Relaxed structures: PdPtH6

Biaxial strain was applied to PdPtH6 in the (10-10) plane. Positive strain is tensile. The atoms and the rest of the lattice relaxed, so that the only stress is the imposed one.

PdPtH6 (R-3), relaxed in LDA (GPAW):
{"group": "R-3", "cell": {"a": 4.376, "c": 11.234}, "sites": [["H", "18f", 0.0046, 0.6458, 0.2495], ["Pd", "3a", 0, 0, 0], ["Pt", "3b", 0, 0, 0.5]]}

PdPtH6 (R-3), relaxed in r2SCAN+SOC (our DFT code):
{"group": "R-3", "cell": {"a": 4.529, "c": 11.526}, "sites": [["H", "18f", 0.006, 0.6139, 0.2489], ["Pd", "3a", 0, 0, 0], ["Pt", "3b", 0, 0, 0.5]]}

PdPtH6 (R-3), relaxed in TM (VASP):
{"group": "R-3", "cell": {"a": 4.359, "c": 11.4}, "sites": [["H", "18f", 0.005, 0.6793, 0.5821], ["Pd", "3a", 0, 0, 0], ["Pt", "3b", 0, 0, 0.5]]}

PdPtH6 (R-3), -1.6% biaxial strain in the (10-10) plane, relaxed in r2SCAN (our DFT code):
{"group": "P-1", "cell": {"a": 4.458, "b": 4.557, "c": 4.584, "alpha": 60.62, "beta": 60.91, "gamma": 60.73}, "sites": [["H", "2i", 0.1316, 0.3725, 0.7472], ["H", "2i", 0.2582, 0.8647, 0.2525], ["H", "2i", 0.3647, 0.744, 0.7482], ["Pd", "1a", 0, 0, 0], ["Pt", "1h", 0.5, 0.5, 0.5]]}

PdPtH6 (R-3), -1.6% biaxial strain in the (10-10) plane, relaxed in PBEsol (our DFT code):
{"group": "P-1", "cell": {"a": 4.373, "b": 4.486, "c": 4.507, "alpha": 119.54, "beta": 90.07, "gamma": 119.06}, "sites": [["H", "2i", 0.1278, 0.5071, 0.2502], ["H", "2i", 0.2495, 0.144, 0.7465], ["H", "2i", 0.4014, 0.1414, 0.2495], ["Pd", "1a", 0, 0, 0], ["Pt", "1f", 0.5, 0, 0.5]]}

PdPtH6 (R-3), -1.6% biaxial strain in the (10-10) plane, relaxed in r2SCAN+SOC (our DFT code):
{"group": "P-1", "cell": {"a": 4.457, "b": 4.555, "c": 4.585, "alpha": 60.62, "beta": 60.93, "gamma": 60.73}, "sites": [["H", "2i", 0.1317, 0.3731, 0.747], ["H", "2i", 0.2585, 0.8646, 0.2528], ["H", "2i", 0.365, 0.7436, 0.7479], ["Pd", "1a", 0, 0, 0], ["Pt", "1h", 0.5, 0.5, 0.5]]}

PdPtH6 (R-3), -1.6% biaxial strain in the (10-10) plane, relaxed in TM (VASP):
{"group": "P-1", "cell": {"a": 4.29, "b": 4.404, "c": 4.507, "alpha": 119.19, "beta": 90.03, "gamma": 119.1}, "sites": [["H", "2i", 0.1037, 0.5108, 0.2539], ["H", "2i", 0.256, 0.168, 0.7499], ["H", "2i", 0.4216, 0.1616, 0.2538], ["Pd", "1a", 0, 0, 0], ["Pt", "1f", 0.5, 0, 0.5]]}

PdPtH6 (R-3), -1.6% biaxial strain in the (10-10) plane, relaxed in HSE06 (our DFT code):
{"group": "P-1", "cell": {"a": 4.503, "b": 4.588, "c": 4.59, "alpha": 60.64, "beta": 60.64, "gamma": 60.65}, "sites": [["H", "2i", 0.1427, 0.3606, 0.7474], ["H", "2i", 0.2573, 0.8537, 0.2518], ["H", "2i", 0.3553, 0.744, 0.7497], ["Pd", "1a", 0, 0, 0], ["Pt", "1h", 0.5, 0.5, 0.5]]}

PdPtH6 (R-3), -1.6% biaxial strain in the (10-10) plane, relaxed in LDA (SIESTA):
{"group": "P-1", "cell": {"a": 4.282, "b": 4.404, "c": 4.434, "alpha": 119.24, "beta": 90.08, "gamma": 118.95}, "sites": [["H", "2i", 0.115, 0.5066, 0.25], ["H", "2i", 0.2503, 0.16, 0.7482], ["H", "2i", 0.416, 0.1577, 0.2507], ["Pd", "1a", 0, 0, 0], ["Pt", "1f", 0.5, 0, 0.5]]}

PdPtH6 (R-3), -0.8% biaxial strain in the (10-10) plane, relaxed in r2SCAN (our DFT code):
{"group": "P-1", "cell": {"a": 4.494, "b": 4.544, "c": 4.615, "alpha": 60.71, "beta": 60.87, "gamma": 60.36}, "sites": [["H", "2i", 0.1432, 0.7447, 0.7475], ["H", "2i", 0.2528, 0.6313, 0.2531], ["H", "2i", 0.3702, 0.1389, 0.7475], ["Pd", "1a", 0, 0, 0], ["Pt", "1h", 0.5, 0.5, 0.5]]}

PdPtH6 (R-3), -0.8% biaxial strain in the (10-10) plane, relaxed in PBEsol (our DFT code):
{"group": "P-1", "cell": {"a": 4.409, "b": 4.47, "c": 4.526, "alpha": 119.15, "beta": 90.06, "gamma": 119.45}, "sites": [["H", "2i", 0.1262, 0.5069, 0.2512], ["H", "2i", 0.2507, 0.1401, 0.7457], ["H", "2i", 0.3964, 0.1378, 0.249], ["Pd", "1a", 0, 0, 0], ["Pt", "1f", 0.5, 0, 0.5]]}

PdPtH6 (R-3), -0.8% biaxial strain in the (10-10) plane, relaxed in r2SCAN+SOC (our DFT code):
{"group": "P-1", "cell": {"a": 4.493, "b": 4.543, "c": 4.617, "alpha": 60.71, "beta": 60.88, "gamma": 60.36}, "sites": [["H", "2i", 0.1373, 0.3693, 0.7466], ["H", "2i", 0.257, 0.861, 0.2527], ["H", "2i", 0.3647, 0.7444, 0.7473], ["Pd", "1a", 0, 0, 0], ["Pt", "1h", 0.5, 0.5, 0.5]]}

PdPtH6 (R-3), -0.8% biaxial strain in the (10-10) plane, relaxed in TM (VASP):
{"group": "P-1", "cell": {"a": 4.325, "b": 4.382, "c": 4.518, "alpha": 118.66, "beta": 90.05, "gamma": 119.48}, "sites": [["H", "2i", 0.1036, 0.5107, 0.2544], ["H", "2i", 0.2564, 0.1648, 0.7477], ["H", "2i", 0.4184, 0.1596, 0.2526], ["Pd", "1a", 0, 0, 0], ["Pt", "1f", 0.5, 0, 0.5]]}

PdPtH6 (R-3), -0.8% biaxial strain in the (10-10) plane, relaxed in HSE06 (our DFT code):
{"group": "P-1", "cell": {"a": 4.54, "b": 4.582, "c": 4.626, "alpha": 60.59, "beta": 60.63, "gamma": 60.35}, "sites": [["H", "2i", 0.1487, 0.3561, 0.7466], ["H", "2i", 0.2564, 0.8495, 0.2512], ["H", "2i", 0.3522, 0.7451, 0.7488], ["Pd", "1a", 0, 0, 0], ["Pt", "1h", 0.5, 0.5, 0.5]]}

PdPtH6 (R-3), -0.8% biaxial strain in the (10-10) plane, relaxed in LDA (SIESTA):
{"group": "P-1", "cell": {"a": 4.317, "b": 4.382, "c": 4.464, "alpha": 118.99, "beta": 90.04, "gamma": 119.44}, "sites": [["H", "2i", 0.1098, 0.5063, 0.2512], ["H", "2i", 0.2515, 0.1562, 0.7474], ["H", "2i", 0.4108, 0.1541, 0.2506], ["Pd", "1a", 0, 0, 0], ["Pt", "1f", 0.5, 0, 0.5]]}

PdPtH6 (R-3), +0.8% biaxial strain in the (10-10) plane, relaxed in r2SCAN (our DFT code):
{"group": "P-1", "cell": {"a": 4.52, "b": 4.52, "c": 4.661, "alpha": 61.27, "beta": 61.26, "gamma": 60.69}, "sites": [["H", "2i", 0.144, 0.3634, 0.7464], ["H", "2i", 0.2562, 0.8512, 0.2529], ["H", "2i", 0.3591, 0.7472, 0.7466], ["Pd", "1a", 0, 0, 0], ["Pt", "1h", 0.5, 0.5, 0.5]]}

PdPtH6 (R-3), +0.8% biaxial strain in the (10-10) plane, relaxed in PBEsol (our DFT code):
{"group": "P-1", "cell": {"a": 4.417, "b": 4.424, "c": 4.584, "alpha": 91.1, "beta": 118.42, "gamma": 119.1}, "sites": [["H", "2i", 0.1271, 0.2501, 0.7447], ["H", "2i", 0.1428, 0.3965, 0.2524], ["H", "2i", 0.492, 0.8764, 0.7508], ["Pd", "1a", 0, 0, 0], ["Pt", "1g", 0, 0.5, 0.5]]}

PdPtH6 (R-3), +0.8% biaxial strain in the (10-10) plane, relaxed in r2SCAN+SOC (our DFT code):
{"group": "P-1", "cell": {"a": 4.518, "b": 4.518, "c": 4.663, "alpha": 61.27, "beta": 61.27, "gamma": 60.69}, "sites": [["H", "2i", 0.1438, 0.3641, 0.7462], ["H", "2i", 0.2566, 0.851, 0.253], ["H", "2i", 0.3594, 0.7471, 0.7461], ["Pd", "1a", 0, 0, 0], ["Pt", "1h", 0.5, 0.5, 0.5]]}

PdPtH6 (R-3), +0.8% biaxial strain in the (10-10) plane, relaxed in TM (VASP):
{"group": "P-1", "cell": {"a": 4.333, "b": 4.342, "c": 4.574, "alpha": 91.03, "beta": 117.93, "gamma": 119.14}, "sites": [["H", "2i", 0.1538, 0.2559, 0.7466], ["H", "2i", 0.1609, 0.4175, 0.253], ["H", "2i", 0.4884, 0.8972, 0.7455], ["Pd", "1a", 0, 0, 0], ["Pt", "1g", 0, 0.5, 0.5]]}

PdPtH6 (R-3), +0.8% biaxial strain in the (10-10) plane, relaxed in HSE06 (our DFT code):
{"group": "P-1", "cell": {"a": 4.571, "b": 4.572, "c": 4.678, "alpha": 60.98, "beta": 60.98, "gamma": 60.6}, "sites": [["H", "2i", 0.1574, 0.3487, 0.7466], ["H", "2i", 0.2566, 0.8371, 0.2507], ["H", "2i", 0.3434, 0.7488, 0.7461], ["Pd", "1a", 0, 0, 0], ["Pt", "1h", 0.5, 0.5, 0.5]]}

PdPtH6 (R-3), +0.8% biaxial strain in the (10-10) plane, relaxed in LDA (SIESTA):
{"group": "P-1", "cell": {"a": 4.319, "b": 4.327, "c": 4.515, "alpha": 91.25, "beta": 118.09, "gamma": 119.02}, "sites": [["H", "2i", 0.1444, 0.2509, 0.7461], ["H", "2i", 0.1593, 0.4127, 0.2521], ["H", "2i", 0.4925, 0.8931, 0.7495], ["Pd", "1a", 0, 0, 0], ["Pt", "1g", 0, 0.5, 0.5]]}

PdPtH6 (R-3), +1.6% biaxial strain in the (10-10) plane, relaxed in r2SCAN (our DFT code):
{"group": "P-1", "cell": {"a": 4.511, "b": 4.512, "c": 4.673, "alpha": 61.74, "beta": 61.74, "gamma": 61.34}, "sites": [["H", "2i", 0.146, 0.3612, 0.7456], ["H", "2i", 0.258, 0.8454, 0.2524], ["H", "2i", 0.3535, 0.7492, 0.746], ["Pd", "1a", 0, 0, 0], ["Pt", "1h", 0.5, 0.5, 0.5]]}

PdPtH6 (R-3), +1.6% biaxial strain in the (10-10) plane, relaxed in PBEsol (our DFT code):
{"group": "P-1", "cell": {"a": 4.404, "b": 4.412, "c": 4.614, "alpha": 91.55, "beta": 118.3, "gamma": 118.38}, "sites": [["H", "2i", 0.1204, 0.2474, 0.7436], ["H", "2i", 0.144, 0.3966, 0.2533], ["H", "2i", 0.4904, 0.8707, 0.7519], ["Pd", "1a", 0, 0, 0], ["Pt", "1g", 0, 0.5, 0.5]]}

PdPtH6 (R-3), +1.6% biaxial strain in the (10-10) plane, relaxed in LDA (GPAW):
{"group": "P-1", "cell": {"a": 4.333, "b": 4.339, "c": 4.559, "alpha": 91.63, "beta": 118.12, "gamma": 118.31}, "sites": [["H", "2i", 0.1292, 0.2476, 0.7448], ["H", "2i", 0.1516, 0.404, 0.2527], ["H", "2i", 0.491, 0.8791, 0.7517], ["Pd", "1a", 0, 0, 0], ["Pt", "1g", 0, 0.5, 0.5]]}

PdPtH6 (R-3), +1.6% biaxial strain in the (10-10) plane, relaxed in r2SCAN+SOC (our DFT code):
{"group": "P-1", "cell": {"a": 4.51, "b": 4.51, "c": 4.675, "alpha": 61.74, "beta": 61.74, "gamma": 61.35}, "sites": [["H", "2i", 0.1548, 0.7418, 0.7472], ["H", "2i", 0.2511, 0.6461, 0.2543], ["H", "2i", 0.3618, 0.146, 0.7453], ["Pd", "1a", 0, 0, 0], ["Pt", "1h", 0.5, 0.5, 0.5]]}

PdPtH6 (R-3), +1.6% biaxial strain in the (10-10) plane, relaxed in TM (VASP):
{"group": "P-1", "cell": {"a": 4.314, "b": 4.321, "c": 4.604, "alpha": 62.1, "beta": 62.11, "gamma": 61.72}, "sites": [["H", "2i", 0.0923, 0.4172, 0.7469], ["H", "2i", 0.2581, 0.8939, 0.2561], ["H", "2i", 0.4047, 0.7457, 0.7471], ["Pd", "1a", 0, 0, 0], ["Pt", "1h", 0.5, 0.5, 0.5]]}

PdPtH6 (R-3), +1.6% biaxial strain in the (10-10) plane, relaxed in HSE06 (our DFT code):
{"group": "P-1", "cell": {"a": 4.569, "b": 4.569, "c": 4.696, "alpha": 61.35, "beta": 61.35, "gamma": 61.17}, "sites": [["H", "2i", 0.1711, 0.7403, 0.7514], ["H", "2i", 0.2478, 0.6643, 0.2563], ["H", "2i", 0.3462, 0.1597, 0.7458], ["Pd", "1a", 0, 0, 0], ["Pt", "1h", 0.5, 0.5, 0.5]]}

PdPtH6 (R-3), +1.6% biaxial strain in the (10-10) plane, other dimensions held, relaxed in r2SCAN (our DFT code):
{"group": "P-1", "cell": {"a": 4.549, "b": 4.549, "c": 4.697, "alpha": 61.3, "beta": 61.3, "gamma": 60.79}, "sites": [["H", "2i", 0.1583, 0.7434, 0.7476], ["H", "2i", 0.2518, 0.6504, 0.2543], ["H", "2i", 0.3555, 0.1517, 0.7461], ["Pd", "1a", 0, 0, 0], ["Pt", "1h", 0.5, 0.5, 0.5]]}

PdPtH6 (R-3), +1.6% biaxial strain in the (10-10) plane, other dimensions held, relaxed in PBEsol (our DFT code):
{"group": "P-1", "cell": {"a": 4.462, "b": 4.462, "c": 4.62, "alpha": 61.37, "beta": 61.37, "gamma": 60.79}, "sites": [["H", "2i", 0.1304, 0.7436, 0.7481], ["H", "2i", 0.2517, 0.6239, 0.2528], ["H", "2i", 0.382, 0.1243, 0.7471], ["Pd", "1a", 0, 0, 0], ["Pt", "1h", 0.5, 0.5, 0.5]]}

PdPtH6 (R-3), +1.6% biaxial strain in the (10-10) plane, other dimensions held, relaxed in r2SCAN+SOC (our DFT code):
{"group": "P-1", "cell": {"a": 4.548, "b": 4.548, "c": 4.698, "alpha": 61.31, "beta": 61.31, "gamma": 60.79}, "sites": [["H", "2i", 0.1585, 0.7428, 0.7476], ["H", "2i", 0.2517, 0.65, 0.2549], ["H", "2i", 0.3561, 0.1517, 0.7458], ["Pd", "1a", 0, 0, 0], ["Pt", "1h", 0.5, 0.5, 0.5]]}

PdPtH6 (R-3), +1.6% biaxial strain in the (10-10) plane, other dimensions held, relaxed in TM (VASP):
{"group": "P-1", "cell": {"a": 4.377, "b": 4.377, "c": 4.609, "alpha": 61.9, "beta": 61.9, "gamma": 60.79}, "sites": [["H", "2i", 0.1075, 0.7428, 0.7447], ["H", "2i", 0.2558, 0.5972, 0.2526], ["H", "2i", 0.4062, 0.1039, 0.746], ["Pd", "1a", 0, 0, 0], ["Pt", "1h", 0.5, 0.5, 0.5]]}

PdPtH6 (R-3), +1.6% biaxial strain in the (10-10) plane, other dimensions held, relaxed in HSE06 (our DFT code):
{"group": "P-1", "cell": {"a": 4.595, "b": 4.595, "c": 4.711, "alpha": 61.07, "beta": 61.07, "gamma": 60.79}, "sites": [["H", "2i", 0.1738, 0.7412, 0.7513], ["H", "2i", 0.2484, 0.6675, 0.2564], ["H", "2i", 0.3412, 0.1648, 0.746], ["Pd", "1a", 0, 0, 0], ["Pt", "1h", 0.5, 0.5, 0.5]]}

PdPtH6 (R-3), +1.6% biaxial strain in the (10-10) plane, other dimensions held, relaxed in LDA (SIESTA):
{"group": "P-1", "cell": {"a": 4.369, "b": 4.369, "c": 4.554, "alpha": 61.58, "beta": 61.58, "gamma": 60.79}, "sites": [["H", "2i", 0.1131, 0.7446, 0.7475], ["H", "2i", 0.2516, 0.6073, 0.252], ["H", "2i", 0.3979, 0.1078, 0.7472], ["Pd", "1a", 0, 0, 0], ["Pt", "1h", 0.5, 0.5, 0.5]]}
